Relaxed structures: Ir

One point defect at a time was put into pure Ir: Ir vacancy; H interstitial. The perfect cell has 36 atoms. Its lattice was held, and the atoms relaxed.

A neutral Ir vacancy in Ir (Fm-3m), 36-atom cell, relaxed in r2SCAN (VASP):
{"group": "I4/mmm", "cell": {"a": 11.561, "c": 7.707}, "sites": [["Ir", "2b", 0, 0, 0.5], ["Ir", "4d", 0, 0.5, 0.25], ["Ir", "8h", 0.1649, 0.1649, 0], ["Ir", "8h", 0.1672, 0.1672, 0.5], ["Ir", "8i", 0, 0.3304, 0], ["Ir", "8j", 0, 0.3325, 0.5], ["Ir", "16k", 0.167, 0.333, 0.25], ["Ir", "16n", 0, 0.1642, 0.2475]]}

A neutral Ir vacancy in Ir (Fm-3m), 36-atom cell, relaxed in PBEsol (Quantum ESPRESSO):
{"group": "I4/mmm", "cell": {"a": 11.494, "c": 7.662}, "sites": [["Ir", "2b", 0, 0, 0.5], ["Ir", "4d", 0, 0.5, 0.25], ["Ir", "8h", 0.1648, 0.1648, 0], ["Ir", "8h", 0.1672, 0.1672, 0.5], ["Ir", "8i", 0, 0.3308, 0], ["Ir", "8j", 0, 0.3324, 0.5], ["Ir", "16k", 0.167, 0.333, 0.25], ["Ir", "16n", 0, 0.1644, 0.2477]]}

A neutral H interstitial in Ir (Fm-3m), 36-atom cell, relaxed in r2SCAN (VASP):
{"group": "I4/mmm", "cell": {"a": 11.561, "c": 7.707}, "sites": [["H", "2a", 0, 0, 0], ["Ir", "4c", 0, 0.5, 0], ["Ir", "4e", 0, 0, 0.2558], ["Ir", "8i", 0, 0.1705, 0], ["Ir", "8j", 0, 0.1674, 0.5], ["Ir", "16l", 0.1665, 0.3334, 0.5], ["Ir", "16m", 0.1672, 0.1672, 0.2508], ["Ir", "16n", 0, 0.3334, 0.2502]]}

A neutral H interstitial in Ir (Fm-3m), 36-atom cell, relaxed in PBEsol (Quantum ESPRESSO):
{"group": "I4/mmm", "cell": {"a": 11.494, "c": 7.662}, "sites": [["H", "2b", 0, 0, 0.5], ["Ir", "4c", 0, 0.5, 0], ["Ir", "4e", 0, 0, 0.2442], ["Ir", "8i", 0, 0.1674, 0], ["Ir", "8j", 0, 0.1705, 0.5], ["Ir", "16l", 0.1665, 0.3334, 0], ["Ir", "16m", 0.1671, 0.1671, 0.2492], ["Ir", "16n", 0, 0.3334, 0.2498]]}
